Al4Se3Po2 (C2/m)

This crystal was modelled from In4Se3S2 (C2/m) by replacing In by Al, then replacing S by Po.

We optimised the atoms and lattice with plane-wave r2SCAN in our DFT code, keeping the symmetry. For comparison we relaxed it with PBEsol (our DFT code), r2SCAN+SOC (our DFT code) and the machine-learned potential PET-MAD-S 1.6.

Computing times, on virtual CPUs of a shared AMD EPYC server
Method | k-points | One run
r2SCAN (our DFT code) | 9×9×9 | 2.7 min on 2 CPUs
PBEsol (our DFT code) | 9×9×9 | 2.2 min on 2 CPUs
r2SCAN-L (VASP) | 9×9×9 | not given
r2SCAN+SOC (our DFT code) | 9×9×9 | 1.8 min on 8 CPUs
HSE06 (our DFT code) | 9×9×9 | 2.2 min on 16 CPUs
HSE12s (our DFT code) | 9×9×9 | 2.2 min on 16 CPUs
PET-MAD-S 1.6 | n/a | under 1 s on 1 CPU
One run is the wall time to compute the 9-atom cell from scratch, at fixed geometry with those k-points, plus any analysis of its bands, orbitals and charges, which differs between methods.

Spin-orbit coupling splits the 6p bands of Po by 2 eV or more, so the gaps, masses and densities of states of a method without it are rough. The density of states is a broadened average over interpolated bands, and can be 20% or more from the value at the Fermi level itself.

data_Al4Se3Po2
_symmetry_space_group_name_H-M 'C2/m'
_symmetry_Int_Tables_number 12
_cell_length_a 12.833
_cell_length_b 3.915
_cell_length_c 9.656
_cell_angle_alpha 90
_cell_angle_beta 117.91
_cell_angle_gamma 90
loop_
_atom_site_label
_atom_site_fract_x
_atom_site_fract_y
_atom_site_fract_z
Po1 0.5917 0 0.399
Se1 0 0 0
Se2 0.7907 0 0.179
Al1 0.19 0 0.2915
Al2 0.3878 0 0.0874

At 0 K, r2SCAN finds no imaginary vibration at the zone centre, though PBEsol finds almost no stiffness against one strain.

Property | r2SCAN | PBEsol | r2SCAN+SOC | PET-MAD-S 1.6
Formation energy (eV/atom) | −0.431 | −0.397 | −0.387 | n/a
Volume per atom (Å³) | 23.82 | 23.11 | 23.99 | 23.43
Bulk modulus (GPa) | n/a | n/a | n/a | 55
Density of states at E_F (states/eV per atom) | 0.26 | 0.28 | 0.28 | n/a
Highest phonon at Γ (cm⁻¹) | 315 | 306 | n/a | 314

It has no band gap in r2SCAN, and the states at the Fermi level are mainly Al s and Al p. It has none in HSE06 or HSE12s either.